Relaxed structures: CrMn2SbO6

One point defect at a time was put into CrMn2SbO6: O vacancy (site 2 of 3); Mn vacancy; Sb vacancy. The perfect cell has 40 atoms. Its lattice was held, and the atoms relaxed.

CrMn2SbO6 (P21/c), spin-polarized, not the ground state, relaxed in r2SCAN:
{"group": "P2_1/c", "cell": {"a": 5.219, "b": 5.371, "c": 9.182, "beta": 124.38}, "sites": [["Cr", "2a", 0, 0, 0], ["Mn", "4e", 0.236, 0.549, 0.2483], ["O", "4e", 0.1266, 0.6912, 0.9385], ["O", "4e", 0.2467, 0.193, 0.9339], ["O", "4e", 0.3713, 0.5552, 0.751], ["Sb", "2d", 0.5, 0, 0.5]]}

CrMn2SbO6 (P21/c), spin-polarized, not the ground state, relaxed in PBEsol:
{"group": "P2_1/c", "cell": {"a": 5.209, "b": 5.345, "c": 9.172, "beta": 124.36}, "sites": [["Cr", "2a", 0, 0, 0], ["Mn", "4e", 0.237, 0.548, 0.2479], ["O", "4e", 0.1193, 0.6899, 0.9367], ["O", "4e", 0.2451, 0.1879, 0.9317], ["O", "4e", 0.3719, 0.56, 0.7488], ["Sb", "2d", 0.5, 0, 0.5]]}

A neutral O vacancy (site 2 of 3) in CrMn2SbO6 (P21/c), 40-atom cell, spin-polarized, not the ground state, relaxed in r2SCAN:
39
Lattice="-5.2191 5.3706 0.0047 -5.2191 -5.3706 0.0047 0.0414 0 7.5787" pbc="T T T"
Cr -5.209 -5.351 0.007
Sb -2.601 -2.652 0.036
Cr -5.342 -0.059 0.033
O -6.034 -3.622 0.401
O -6.912 -1.098 0.438
O -1.677 -0.949 0.478
O -6.187 1.672 0.491
O -3.237 -2.974 1.897
Mn -5.323 -2.411 1.914
O -9.821 -0.326 1.918
O -4.595 -0.266 1.902
Mn -7.794 0.199 1.866
O -3.194 2.339 1.936
Mn -5.187 2.915 1.911
Mn -2.532 0.265 1.978
O -6.192 -3.758 3.273
O -6.802 -1.036 3.264
O -6.161 1.667 3.324
O -1.64 -1.019 3.386
Cr -7.79 -2.681 3.801
Sb -10.413 0.002 3.81
Sb -5.208 0.005 3.814
Cr -7.819 2.662 3.797
O -4.235 -1.657 4.287
O -8.771 0.997 4.273
O -4.229 3.712 4.259
O -3.58 1.035 4.369
O -7.108 -2.311 5.62
Mn -2.625 -0.324 5.64
O -5.794 0.341 5.714
O -0.611 0.31 5.68
Mn -5.159 2.48 5.679
O -7.183 2.972 5.712
Mn -5.116 -2.929 5.763
Mn -7.874 -0.298 5.761
O -4.101 -1.504 7.045
O -8.744 1.069 7.107
O -4.224 3.746 7.076
Sb -2.629 2.46 7.464

A neutral O vacancy (site 2 of 3) in CrMn2SbO6 (P21/c), 40-atom cell, spin-polarized, not the ground state, relaxed in PBEsol:
39
Lattice="-5.2088 5.3446 0.0056 -5.2088 -5.3446 0.0056 0.04 0 7.5715" pbc="T T T"
Sb -2.597 -2.639 0.043
Cr -5.327 -0.053 0.033
O -5.97 -3.584 0.403
O -6.909 -1.076 0.452
O -1.689 -0.894 0.473
O -6.153 1.67 0.516
O -3.255 -2.99 1.919
Mn -5.31 -2.401 1.911
O -9.792 -0.36 1.895
O -4.564 -0.296 1.884
Mn -7.788 0.182 1.859
Mn -5.165 2.882 1.913
Mn -2.537 0.26 1.969
O -3.213 2.29 1.967
O -6.189 -3.724 3.245
O -6.812 -1.041 3.232
O -6.146 1.686 3.305
O -1.671 -1.002 3.361
Cr -7.777 -2.674 3.802
Sb -10.392 0 3.809
Sb -5.2 0.002 3.813
Cr -7.802 2.648 3.797
O -4.232 -1.687 4.292
O -8.722 0.983 4.291
O -4.224 3.664 4.278
O -3.553 1.033 4.414
O -7.074 -2.269 5.595
Mn -2.618 -0.321 5.648
O -0.633 0.339 5.692
O -5.802 0.375 5.729
Mn -5.149 2.464 5.691
O -7.146 2.972 5.692
Mn -5.109 -2.901 5.761
Mn -7.851 -0.29 5.755
O -4.098 -1.476 7.001
O -8.725 1.033 7.084
O -4.255 3.724 7.05
Sb -2.617 2.443 7.453
Cr -5.159 -5.323 7.575

A neutral Mn vacancy in CrMn2SbO6 (P21/c), 40-atom cell, spin-polarized, not the ground state, relaxed in r2SCAN:
39
Lattice="-5.2191 5.3706 0.0047 -5.2191 -5.3706 0.0047 0.0414 0 7.5787" pbc="T T T"
O -6.046 -3.518 0.078
Sb -2.593 -2.615 0.101
Cr -5.184 0.029 0.062
O -6.938 -0.894 0.395
O -6.109 1.76 0.447
O -1.7 -0.863 0.487
O -3.121 -3.059 1.926
O -9.811 -0.38 1.873
O -4.415 -0.215 1.949
Mn -7.773 0.276 1.95
O -3.184 2.278 1.863
Mn -5.262 2.875 2.01
Mn -2.584 0.357 2.252
O -6.393 -3.975 3.075
O -1.669 -1.096 3.288
O -6.887 -1.047 3.306
O -6.17 1.566 3.359
Cr -7.78 -2.695 3.775
Sb -5.224 -0.15 3.804
Cr -7.867 2.614 3.818
Sb -5.186 5.339 3.758
O -8.747 0.911 4.206
O -3.543 0.887 4.224
O -4.288 3.609 4.187
O -4.37 -1.864 4.426
O -7.134 -2.36 5.623
O -0.575 0.331 5.603
O -5.791 0.255 5.708
Mn -5.152 2.385 5.72
O -7.175 2.994 5.741
Mn -2.605 -0.26 5.776
Mn -7.838 -0.202 5.771
Mn -5.193 -2.824 6.003
O -3.57 1.142 7.021
O -8.796 1.157 7.045
O -4.15 3.799 7.035
O -4.127 -1.541 7.069
Cr -5.172 -5.323 7.57
Sb -7.77 -2.628 7.58

A neutral Mn vacancy in CrMn2SbO6 (P21/c), 40-atom cell, spin-polarized, not the ground state, relaxed in PBEsol:
39
Lattice="-5.2088 5.3446 0.0056 -5.2088 -5.3446 0.0056 0.04 0 7.5715" pbc="T T T"
Sb -7.779 -2.621 0.012
O -6.014 -3.516 0.113
Sb -2.592 -2.596 0.112
Cr -5.171 0.04 0.063
O -6.921 -0.847 0.408
O -6.059 1.778 0.448
O -1.691 -0.833 0.517
O -3.133 -3.094 1.945
O -9.768 -0.391 1.867
O -4.4 -0.221 1.912
O -3.209 2.271 1.887
Mn -7.758 0.266 1.956
Mn -5.25 2.871 2.016
Mn -2.578 0.352 2.231
O -6.391 -3.937 3.072
O -1.67 -1.12 3.246
O -6.904 -1.051 3.278
O -6.167 1.567 3.318
Sb -5.212 -0.155 3.788
Cr -7.846 2.598 3.813
Cr -2.565 2.652 3.776
Sb -5.186 5.313 3.771
O -3.516 0.88 4.233
O -4.289 3.558 4.201
O -8.715 0.905 4.252
O -4.323 -1.857 4.396
O -7.12 -2.306 5.606
O -0.619 0.324 5.631
O -5.805 0.287 5.714
Mn -5.146 2.386 5.73
O -7.141 3.001 5.719
Mn -2.625 -0.276 5.766
Mn -7.817 -0.215 5.795
Mn -5.166 -2.84 5.967
O -4.118 -1.501 7.038
O -8.778 1.127 7.032
O -3.571 1.12 6.992
O -4.151 3.794 7.01
Cr -5.171 -5.296 7.573

A neutral Sb vacancy in CrMn2SbO6 (P21/c), 40-atom cell, spin-polarized, not the ground state, relaxed in r2SCAN:
39
Lattice="-5.2191 5.3706 0.0047 -5.2191 -5.3706 0.0047 0.0414 0 7.5787" pbc="T T T"
Cr -5.219 0 0.005
Cr 0 0 0
Sb -2.61 2.685 0.002
O -6.052 -3.572 0.321
O -6.983 -0.899 0.419
O -6.278 1.527 0.53
O -1.557 -0.901 0.596
Mn -7.863 0.664 1.244
Mn -6.096 2.976 1.688
Mn -5.069 -2.558 1.812
O -4.647 -0.457 1.906
O -9.614 -0.059 1.885
O -3.111 2.351 1.873
O -3.107 -3.054 1.984
Mn -2.638 0.307 2.052
O -1.502 -1.133 3.098
O -6.179 -3.767 3.232
O -6.089 1.759 3.291
O -6.949 -0.875 3.587
Cr -2.589 -2.685 3.792
Sb -5.198 0 3.794
Sb 0.021 0 3.789
Cr -2.589 2.685 3.792
O -3.448 0.875 4.001
O -4.308 -1.759 4.297
O -4.218 3.767 4.356
O -8.895 1.133 4.49
Mn -7.759 -0.307 5.536
O -7.29 3.054 5.604
O -7.286 -2.351 5.715
O -0.783 0.059 5.703
O -5.749 0.457 5.682
Mn -5.328 2.558 5.776
Mn -4.301 -2.976 5.9
Mn -2.534 -0.664 6.344
O -8.84 0.901 6.992
O -4.119 -1.527 7.058
O -3.414 0.899 7.169
O -4.345 3.572 7.267

A neutral Sb vacancy in CrMn2SbO6 (P21/c), 40-atom cell, spin-polarized, not the ground state, relaxed in PBEsol:
39
Lattice="-5.2088 5.3446 0.0056 -5.2088 -5.3446 0.0056 0.04 0 7.5715" pbc="T T T"
Cr -5.209 0 0.006
Cr 0 0 0
Sb -2.604 2.672 0.003
O -6.01 -3.549 0.334
O -6.96 -0.886 0.428
O -6.271 1.514 0.531
O -1.554 -0.883 0.595
Mn -7.856 0.659 1.237
Mn -6.075 2.964 1.68
Mn -5.055 -2.549 1.816
O -4.629 -0.472 1.884
O -9.589 -0.081 1.857
O -3.122 2.323 1.887
O -3.125 -3.049 1.998
Mn -2.639 0.308 2.046
O -1.534 -1.125 3.081
O -6.164 -3.707 3.214
O -6.083 1.773 3.289
O -6.963 -0.874 3.583
Cr -2.584 -2.672 3.789
Sb -5.189 0 3.791
Sb 0.02 0 3.786
Cr -2.584 2.672 3.789
O -3.415 0.874 4
O -4.295 -1.773 4.294
O -4.214 3.707 4.369
O -8.843 1.125 4.501
Mn -7.739 -0.308 5.537
O -7.253 3.049 5.585
O -7.255 -2.323 5.696
O -0.789 0.081 5.726
O -5.748 0.472 5.698
Mn -5.323 2.549 5.767
Mn -4.302 -2.964 5.903
Mn -2.522 -0.659 6.346
O -8.823 0.883 6.988
O -4.107 -1.514 7.052
O -3.417 0.886 7.155
O -4.367 3.549 7.249
